BaGeF (R-3m)

The starting structure is a calculated one from the Alexandria database (agm003597824).

The geometry is from r2SCAN (500 eV cutoff) under symmetry constraints. Values from PBEsol and the machine-learned potential PET-MAD-S 1.6 follow a separate relaxation.

Computing times, on virtual CPUs of a shared AMD EPYC server
Method | k-points | One run
r2SCAN | 10×10×10 | 82 s on 1 CPU
PBEsol | 10×10×10 | 55 s on 1 CPU
r2SCAN+SOC | 10×10×10 | 1.9 min on 2 CPUs
HSE06 | 10×10×10 | 37 s on 16 CPUs
HSE12 | 10×10×10 | 44 s on 16 CPUs
PET-MAD-S 1.6 | n/a | under 1 s on 1 CPU
One run is the wall time to compute the 6-atom cell from scratch, at fixed geometry with those k-points, plus any analysis of its bands, orbitals and charges, which differs between methods.

The density of states is a broadened average over interpolated bands, and can be 20% or more from the value at the Fermi level itself.

Property | r2SCAN | PBEsol | PET-MAD-S 1.6
Formation energy (eV/atom) | −2.358 | −2.200 | −2.381
Volume per atom (Å³) | 23.98 | 23.24 | 23.80
Bulk modulus (GPa) | n/a | 54 | 52
Density of states at E_F (states/eV per atom) | 0.09 | 0.10 | n/a
Shear modulus (GPa) | n/a | 29 | 32
Debye temperature from elasticity (K) | n/a | 269 | 282
Highest phonon at Γ (cm⁻¹) | 242 | 237 | 249

It has no band gap in r2SCAN.

At 0 K, r2SCAN finds no imaginary vibration at the zone centre.

The crystal is trigonal (R-3m). Its primitive cell in fractional coordinates:
a, b, c = 4.28, 4.28, 9.4 Å; α, β, γ = 90°, 103.16°, 120°
F 0.3954 0.1977 0.5931
F 0.6046 0.8023 0.4069
Ge 0.7018 0.3509 0.0527
Ge 0.2982 0.6491 0.9473
Ba 0.1986 0.0993 0.2979
Ba 0.8014 0.9007 0.7021